Relaxed structures: Sr2Cu4Ga3Sn

The amount of Pd in Sr2Cu4Ga3Sn was varied, by putting it in place of one Cu atom (site 3 of 3) in cells of 40, 20 and 10 atoms. In each cell the atoms and the lattice relaxed.

Sr2Cu4Ga3Sn (P-4m2), relaxed in PBEsol (our DFT code):
{"group": "P-4m2", "cell": {"a": 4.324, "c": 10.203}, "sites": [["Cu", "1a", 0, 0, 0], ["Cu", "1b", 0.5, 0.5, 0], ["Cu", "2g", 0, 0.5, 0.6435], ["Ga", "1c", 0.5, 0.5, 0.5], ["Ga", "2g", 0, 0.5, 0.8864], ["Sn", "1d", 0, 0, 0.5], ["Sr", "2g", 0, 0.5, 0.2399]]}

Sr2Cu4Ga3Sn (P-4m2), relaxed in HSE06 (our DFT code):
{"group": "P-4m2", "cell": {"a": 4.412, "c": 10.341}, "sites": [["Cu", "1a", 0, 0, 0], ["Cu", "1b", 0.5, 0.5, 0], ["Cu", "2g", 0, 0.5, 0.6449], ["Ga", "1c", 0.5, 0.5, 0.5], ["Ga", "2g", 0, 0.5, 0.8914], ["Sn", "1d", 0, 0, 0.5], ["Sr", "2g", 0, 0.5, 0.2412]]}

Sr2Cu4Ga3Sn (P-4m2), relaxed in rev-vdW-DF2 (CP2K):
{"group": "P-4m2", "cell": {"a": 4.408, "c": 10.353}, "sites": [["Cu", "1a", 0, 0, 0], ["Cu", "1b", 0.5, 0.5, 0], ["Cu", "2g", 0, 0.5, 0.6455], ["Ga", "1c", 0.5, 0.5, 0.5], ["Ga", "2g", 0, 0.5, 0.887], ["Sn", "1d", 0, 0, 0.5], ["Sr", "2g", 0, 0.5, 0.2379]]}

Pd substituting for Cu (site 3 of 3) in Sr2Cu4Ga3Sn (P-4m2), 6.25% Pd, relaxed in r2SCAN (our DFT code):
40
Lattice="0 8.7364 0 -8.7278 0 0 4.3639 4.3682 10.2916" pbc="T T T"
Cu -6.56 2.184 0.002
Cu -2.168 2.184 0.002
Cu -4.364 4.37 0.015
Cu -6.545 6.552 0.009
Cu -2.183 6.552 0.009
Cu -4.364 8.734 0.015
Ga -6.548 4.366 1.148
Ga -2.18 4.366 1.148
Ga -6.548 8.739 1.148
Ga -2.18 8.739 1.148
Sr 0 6.552 2.446
Sr -4.364 2.184 2.466
Sr 0 2.184 2.494
Sr -4.364 6.552 2.484
Cu -6.54 4.376 3.668
Cu -2.188 4.376 3.668
Cu -6.54 8.729 3.668
Cu -2.188 8.729 3.668
Ga -6.537 2.184 5.119
Ga -2.191 2.184 5.119
Sn -4.364 4.358 5.149
Sn 0 4.421 5.116
Sn -4.364 8.746 5.149
Sn 0 8.683 5.116
Ga -2.175 6.552 5.157
Ga 2.175 6.552 5.157
Cu -4.364 6.552 6.605
Cu 0 6.552 6.65
Cu -4.364 10.921 6.629
Pd 0 10.921 6.595
Sr -2.18 4.371 7.823
Sr 2.18 4.371 7.823
Sr -2.18 8.734 7.823
Sr 2.18 8.734 7.823
Ga -4.364 6.552 9.13
Ga 0 6.552 9.168
Ga -4.364 10.921 9.157
Ga 0 10.921 9.159
Cu -4.364 4.381 10.289
Cu -4.364 8.724 10.289

Pd substituting for Cu (site 3 of 3) in Sr2Cu4Ga3Sn (P-4m2), 6.25% Pd, relaxed in PBEsol (our DFT code):
40
Lattice="0 8.6618 0 -8.6502 0 0 4.3251 4.3309 10.222" pbc="T T T"
Cu -6.499 2.165 0.002
Cu -2.151 2.165 0.002
Cu -4.325 4.329 0.015
Cu -6.49 6.496 0.011
Cu -2.16 6.496 0.011
Cu -4.325 8.664 0.015
Ga -6.491 4.328 1.16
Ga -2.159 4.328 1.16
Ga -6.491 8.665 1.16
Ga -2.159 8.665 1.16
Sr -4.325 2.165 2.449
Sr 0 6.496 2.429
Sr 0 2.165 2.474
Sr -4.325 6.496 2.461
Cu -6.479 4.34 3.638
Cu -2.171 4.34 3.638
Cu -6.479 8.653 3.638
Cu -2.171 8.653 3.638
Ga -6.48 2.165 5.084
Ga -2.17 2.165 5.084
Sn -4.325 4.324 5.116
Sn 0 4.383 5.079
Ga -2.161 6.496 5.122
Ga 2.161 6.496 5.122
Sn 0 8.61 5.079
Sn -4.325 8.669 5.116
Cu -4.325 6.496 6.569
Cu 0 6.496 6.605
Cu -4.325 10.827 6.586
Pd 0 10.827 6.553
Sr -2.159 4.332 7.773
Sr 2.159 4.332 7.773
Sr -2.159 8.661 7.773
Sr 2.159 8.661 7.773
Ga -4.325 6.496 9.05
Ga 0 6.496 9.083
Ga -4.325 10.827 9.072
Ga 0 10.827 9.084
Cu -4.325 4.342 10.218
Cu -4.325 8.651 10.218

Pd substituting for Cu (site 3 of 3) in Sr2Cu4Ga3Sn (P-4m2), 6.25% Pd, relaxed in HSE06 (our DFT code):
40
Lattice="0 8.8578 0 -8.846 0 0 4.423 4.4289 10.3175" pbc="T T T"
Cu -6.658 2.214 0.005
Cu -2.188 2.214 0.005
Cu -4.423 4.453 0.012
Cu -6.608 6.643 0.006
Cu -2.238 6.643 0.006
Cu -4.423 8.833 0.012
Ga -6.636 4.429 1.113
Ga -2.21 4.429 1.113
Ga -6.636 8.858 1.113
Ga -2.21 8.858 1.113
Sr -4.423 2.214 2.487
Sr 0 2.214 2.518
Sr -4.423 6.643 2.509
Sr 0 6.643 2.461
Cu -6.629 4.437 3.657
Cu -2.217 4.437 3.657
Cu -6.629 8.849 3.657
Cu -2.217 8.849 3.657
Ga -6.637 2.214 5.149
Ga -2.209 2.214 5.149
Sn 0 4.486 5.136
Sn 0 8.801 5.136
Sn -4.423 4.407 5.163
Ga -2.197 6.643 5.165
Ga 2.197 6.643 5.165
Sn -4.423 8.879 5.163
Cu -4.423 6.643 6.627
Pd 0 11.072 6.603
Cu 0 6.643 6.702
Cu -4.423 11.072 6.686
Sr -2.208 4.432 7.829
Sr 2.208 4.432 7.829
Sr -2.208 8.854 7.829
Sr 2.208 8.854 7.829
Ga -4.423 6.643 9.178
Ga 0 6.643 9.249
Ga -4.423 11.072 9.242
Ga 0 11.072 9.159
Cu -4.423 4.456 10.314
Cu -4.423 8.831 10.314

Pd substituting for Cu (site 3 of 3) in Sr2Cu4Ga3Sn (P-4m2), 12.5% Pd, relaxed in r2SCAN (our DFT code):
20
Lattice="-4.3365 4.349 0 -4.3365 -4.349 0 4.3365 0 10.4286" pbc="T T T"
Cu -4.336 -4.338 0.01
Cu -6.493 -2.174 0.013
Cu -2.18 -2.174 0.013
Cu -4.336 -0.011 0.01
Ga -6.505 0 1.184
Ga -2.168 0 1.184
Sr -4.336 -2.174 2.527
Sr -4.336 2.174 2.485
Cu -6.505 0 3.711
Cu -2.168 0 3.711
Ga -2.157 -2.174 5.2
Sn 0 -0.052 5.189
Sn -4.336 0.052 5.189
Ga -2.18 2.174 5.2
Cu 0 -2.174 6.733
Pd 0 2.174 6.686
Sr -2.168 0 7.929
Sr 2.168 0 7.929
Ga 0 -2.174 9.253
Ga 0 2.174 9.274

Pd substituting for Cu (site 3 of 3) in Sr2Cu4Ga3Sn (P-4m2), 12.5% Pd, relaxed in PBEsol (our DFT code):
20
Lattice="-4.3013 4.3135 0 -4.3013 -4.3135 0 4.3013 0 10.3467" pbc="T T T"
Cu -4.301 -4.299 0.011
Cu -6.437 -2.157 0.014
Cu -2.165 -2.157 0.014
Cu -4.301 -0.015 0.011
Ga -6.452 0 1.189
Ga -2.151 0 1.189
Sr -4.301 -2.157 2.505
Sr -4.301 2.157 2.462
Cu -6.452 0 3.675
Cu -2.151 0 3.675
Sn 0 -0.052 5.147
Sn -4.301 0.052 5.147
Ga -2.142 -2.157 5.158
Ga -2.159 2.157 5.158
Pd 0 2.157 6.64
Cu 0 -2.157 6.683
Sr -2.151 0 7.872
Sr 2.151 0 7.872
Ga 0 -2.157 9.162
Ga 0 2.157 9.192

Pd substituting for Cu (site 3 of 3) in Sr2Cu4Ga3Sn (P-4m2), 12.5% Pd, relaxed in HSE06 (our DFT code):
20
Lattice="-4.372 4.385 0 -4.372 -4.385 0 4.372 0 10.5244" pbc="T T T"
Cu -4.372 0.011 0.006
Cu -6.547 2.193 0.012
Cu -2.197 2.193 0.012
Cu -4.372 4.374 0.006
Ga -6.558 0 1.174
Ga -2.186 0 1.174
Sr -4.372 2.193 2.527
Sr -4.372 -2.193 2.553
Cu -6.558 0 3.73
Cu -2.186 0 3.73
Sn 0 -0.053 5.243
Sn -4.372 0.053 5.243
Ga -2.187 -2.193 5.264
Ga -2.185 2.193 5.264
Pd 0 2.193 6.742
Cu 0 -2.193 6.824
Sr -2.186 0 7.991
Sr 2.186 0 7.991
Ga 0 2.193 9.328
Ga 0 -2.193 9.382

Pd substituting for Cu (site 3 of 3) in Sr2Cu4Ga3Sn (P-4m2), 25% Pd, relaxed in r2SCAN (our DFT code):
10
Lattice="4.3617 0 0 0 4.394 0 0 0 10.3644" pbc="T T T"
Cu 0 0 0.018
Cu 2.181 2.197 0.029
Ga 2.181 0 1.151
Sr 0 2.197 2.492
Cu 2.181 0 3.673
Sn 0 0 5.13
Ga 2.181 2.197 5.147
Pd 0 2.197 6.682
Sr 2.181 0 7.884
Ga 0 2.197 9.251

Pd substituting for Cu (site 3 of 3) in Sr2Cu4Ga3Sn (P-4m2), 25% Pd, relaxed in PBEsol (our DFT code):
10
Lattice="4.3184 0 0 0 4.3535 0 0 0 10.3179" pbc="T T T"
Cu 0 0 0.019
Cu 2.159 2.177 0.033
Ga 2.159 0 1.168
Sr 0 2.177 2.481
Cu 2.159 0 3.651
Sn 0 0 5.106
Ga 2.159 2.177 5.122
Pd 0 2.177 6.649
Sr 2.159 0 7.854
Ga 0 2.177 9.189

Pd substituting for Cu (site 3 of 3) in Sr2Cu4Ga3Sn (P-4m2), 25% Pd, relaxed in HSE06 (our DFT code):
10
Lattice="4.4168 0 0 0 4.4501 0 0 0 10.3469" pbc="T T T"
Cu 0 0 0.012
Cu 2.208 2.225 0.022
Ga 2.208 0 1.108
Sr 0 2.225 2.502
Cu 2.208 0 3.651
Sn 0 0 5.135
Ga 2.208 2.225 5.174
Pd 0 2.225 6.682
Sr 2.208 0 7.857
Ga 0 2.225 9.245

Pd substituting for Cu (site 3 of 3) in Sr2Cu4Ga3Sn (P-4m2), 25% Pd, relaxed in rev-vdW-DF2 (CP2K):
10
Lattice="4.4115 0 0 0 4.4447 0 0 0 10.42" pbc="T T T"
Cu 0 0 0.026
Cu 2.206 2.222 0.023
Ga 2.206 0 1.168
Sr 0 2.222 2.482
Cu 2.206 0 3.661
Sn 0 0 5.154
Ga 2.206 2.222 5.181
Pd 0 2.222 6.741
Sr 2.206 0 7.948
Ga 0 2.222 9.296
